Relaxed structures: Cr3Si

In Cr3Si, one Si atom in 8 was replaced by Mg, Pd or Ag. All runs used one cell of 32 atoms, in which the atoms and the lattice relaxed.

Cr3Si (Pm-3n), relaxed in OFR2 (VASP):
{"group": "Pm-3n", "cell": {"a": 4.458}, "sites": [["Cr", "6d", 0, 0.25, 0.5], ["Si", "2a", 0, 0, 0]]}

Mg substituting for Si in Cr3Si (Pm-3n), 1 in 8, relaxed in r2SCAN (our DFT code):
{"group": "Im-3", "cell": {"a": 8.998}, "sites": [["Cr", "24g", 0, 0.1271, 0.2555], ["Cr", "24g", 0, 0.374, 0.2497], ["Mg", "2a", 0, 0, 0], ["Si", "6b", 0, 0, 0.5], ["Si", "8c", 0.25, 0.25, 0.25]]}

Mg substituting for Si in Cr3Si (Pm-3n), 1 in 8, relaxed in PBEsol (our DFT code):
{"group": "Im-3", "cell": {"a": 8.967}, "sites": [["Cr", "24g", 0, 0.1269, 0.2553], ["Cr", "24g", 0, 0.3742, 0.2498], ["Mg", "2a", 0, 0, 0], ["Si", "6b", 0, 0, 0.5], ["Si", "8c", 0.25, 0.25, 0.25]]}

Mg substituting for Si in Cr3Si (Pm-3n), 1 in 8, relaxed in OFR2 (VASP):
{"group": "Im-3", "cell": {"a": 8.952}, "sites": [["Cr", "24g", 0, 0.1273, 0.2553], ["Cr", "24g", 0, 0.3738, 0.2497], ["Mg", "2a", 0, 0, 0], ["Si", "6b", 0, 0, 0.5], ["Si", "8c", 0.25, 0.25, 0.25]]}

Mg substituting for Si in Cr3Si (Pm-3n), 1 in 8, relaxed in r2SCAN+rVV10 (our DFT code):
{"group": "Im-3", "cell": {"a": 8.98}, "sites": [["Cr", "24g", 0, 0.1269, 0.2553], ["Cr", "24g", 0, 0.3741, 0.2497], ["Mg", "2a", 0, 0, 0], ["Si", "6b", 0, 0, 0.5], ["Si", "8c", 0.25, 0.25, 0.25]]}

Mg substituting for Si in Cr3Si (Pm-3n), 1 in 8, relaxed in HSE06 (our DFT code):
{"group": "Im-3", "cell": {"a": 8.932}, "sites": [["Cr", "24g", 0, 0.1275, 0.2556], ["Cr", "24g", 0, 0.3736, 0.2497], ["Mg", "2a", 0, 0, 0], ["Si", "6b", 0, 0, 0.5], ["Si", "8c", 0.25, 0.25, 0.25]]}

Pd substituting for Si in Cr3Si (Pm-3n), 1 in 8, relaxed in r2SCAN (our DFT code):
{"group": "Im-3", "cell": {"a": 8.996}, "sites": [["Cr", "24g", 0, 0.1286, 0.2545], ["Cr", "24g", 0, 0.3736, 0.2505], ["Pd", "2a", 0, 0, 0], ["Si", "6b", 0, 0, 0.5], ["Si", "8c", 0.25, 0.25, 0.25]]}

Pd substituting for Si in Cr3Si (Pm-3n), 1 in 8, relaxed in PBEsol (our DFT code):
{"group": "Im-3", "cell": {"a": 8.965}, "sites": [["Cr", "24g", 0, 0.128, 0.2542], ["Cr", "24g", 0, 0.374, 0.2504], ["Pd", "2a", 0, 0, 0], ["Si", "6b", 0, 0, 0.5], ["Si", "8c", 0.25, 0.25, 0.25]]}

Pd substituting for Si in Cr3Si (Pm-3n), 1 in 8, relaxed in OFR2 (VASP):
{"group": "Im-3", "cell": {"a": 8.95}, "sites": [["Cr", "24g", 0, 0.1288, 0.2541], ["Cr", "24g", 0, 0.3735, 0.2504], ["Pd", "2a", 0, 0, 0], ["Si", "6b", 0, 0, 0.5], ["Si", "8c", 0.25, 0.25, 0.25]]}

Pd substituting for Si in Cr3Si (Pm-3n), 1 in 8, relaxed in r2SCAN+rVV10 (our DFT code):
{"group": "Im-3", "cell": {"a": 8.978}, "sites": [["Cr", "24g", 0, 0.1283, 0.2544], ["Cr", "24g", 0, 0.3738, 0.2505], ["Pd", "2a", 0, 0, 0], ["Si", "6b", 0, 0, 0.5], ["Si", "8c", 0.25, 0.25, 0.25]]}

Pd substituting for Si in Cr3Si (Pm-3n), 1 in 8, relaxed in HSE06 (our DFT code):
{"group": "Im-3", "cell": {"a": 8.934}, "sites": [["Cr", "24g", 0, 0.1309, 0.2543], ["Cr", "24g", 0, 0.3728, 0.2516], ["Pd", "2a", 0, 0, 0], ["Si", "6b", 0, 0, 0.5], ["Si", "8c", 0.25, 0.25, 0.25]]}

Ag substituting for Si in Cr3Si (Pm-3n), 1 in 8, relaxed in r2SCAN (our DFT code):
{"group": "Im-3", "cell": {"a": 9.008}, "sites": [["Ag", "2a", 0, 0, 0], ["Cr", "24g", 0, 0.1288, 0.2564], ["Cr", "24g", 0, 0.3736, 0.2507], ["Si", "6b", 0, 0, 0.5], ["Si", "8c", 0.25, 0.25, 0.25]]}

Ag substituting for Si in Cr3Si (Pm-3n), 1 in 8, relaxed in PBEsol (our DFT code):
{"group": "Im-3", "cell": {"a": 8.977}, "sites": [["Ag", "2a", 0, 0, 0], ["Cr", "24g", 0, 0.1284, 0.2562], ["Cr", "24g", 0, 0.3739, 0.2506], ["Si", "6b", 0, 0, 0.5], ["Si", "8c", 0.25, 0.25, 0.25]]}

Ag substituting for Si in Cr3Si (Pm-3n), 1 in 8, relaxed in OFR2 (VASP):
{"group": "Im-3", "cell": {"a": 8.961}, "sites": [["Ag", "2a", 0, 0, 0], ["Cr", "24g", 0, 0.1291, 0.256], ["Cr", "24g", 0, 0.3734, 0.2506], ["Si", "6b", 0, 0, 0.5], ["Si", "8c", 0.25, 0.25, 0.25]]}

Ag substituting for Si in Cr3Si (Pm-3n), 1 in 8, relaxed in r2SCAN+rVV10 (our DFT code):
{"group": "Im-3", "cell": {"a": 8.989}, "sites": [["Ag", "2a", 0, 0, 0], ["Cr", "24g", 0, 0.1286, 0.2562], ["Cr", "24g", 0, 0.3738, 0.2506], ["Si", "6b", 0, 0, 0.5], ["Si", "8c", 0.25, 0.25, 0.25]]}

Ag substituting for Si in Cr3Si (Pm-3n), 1 in 8, relaxed in HSE06 (our DFT code):
{"group": "Im-3", "cell": {"a": 8.945}, "sites": [["Ag", "2a", 0, 0, 0], ["Cr", "24g", 0, 0.1304, 0.2561], ["Cr", "24g", 0, 0.3731, 0.2514], ["Si", "6b", 0, 0, 0.5], ["Si", "8c", 0.25, 0.25, 0.25]]}
